Computed properties of CsSrInI6 (P312)

CsSrInI6 was modelled from CsSrInCl6 (P312) by replacing Cl by I.

The geometry is from r2SCAN (our DFT code, 500 eV cutoff) under symmetry constraints. Single-point runs followed with the hybrid HSE06 (VASP). Values from PBEsol (our DFT code) follow a separate relaxation.

Computing times, on virtual CPUs of a shared AMD EPYC server
Method | k-points | One run
r2SCAN (our DFT code) | 4×4×3 | 72 s on 1 CPU
PBEsol (our DFT code) | 4×4×3 | 41 s on 1 CPU
r2SCAN+D3(BJ) (our DFT code) | 4×4×3 | 56 s on 1 CPU
HSE06 (VASP) | 2×2×2 | not given
LC-ωPBE+SOC (our DFT code) | 2×2×2 | 3.2 min on 4 CPUs
One run is the wall time to compute the 9-atom cell from scratch, at fixed geometry with those k-points, plus any analysis of its bands, orbitals and charges, which differs between methods.

Spin-orbit coupling is left out of the properties listed below, though the crystal holds I. The formation energy's elemental references include the I2 molecule.

The crystal is trigonal (P312). Its primitive cell in JSON:
{"lattice_angstrom": [[8.0909, 0.0, 0.0], [-4.0454, 7.0069, 0.0], [0.0, 0.0, 8.4785]], "species": ["I", "I", "I", "I", "I", "I", "Sr", "In", "Cs"], "fractional": [[0.3802, 0.0315, 0.7054], [0.9685, 0.3487, 0.7054], [0.6513, 0.6198, 0.7054], [0.9685, 0.6198, 0.2946], [0.6513, 0.0315, 0.2946], [0.3802, 0.3487, 0.2946], [0.3333, 0.6667, 0.5], [0.6667, 0.3333, 0.5], [0.0, 0.0, 0.0]]}

At 0 K, r2SCAN finds a vibration that is very soft or unstable.

Method | Band gap (eV) | Formation energy (eV/atom) | Volume per atom (Å³) | Bulk modulus (GPa)
r2SCAN | 2.27 | −1.473 | 53.41 | n/a
HSE06 | 2.83 | n/a | n/a | n/a
PBEsol | 1.91 | −1.315 | 51.16 | 8

In r2SCAN the gap is nearly direct; the valence edge is mainly I p; the conduction edge is mainly I p and In s. LC-ωPBE typically makes a semiconductor's gap 4.5 eV too wide. The hybrid LC-ωPBE+SOC in our DFT code disagrees on the band gap, giving 7.28 eV.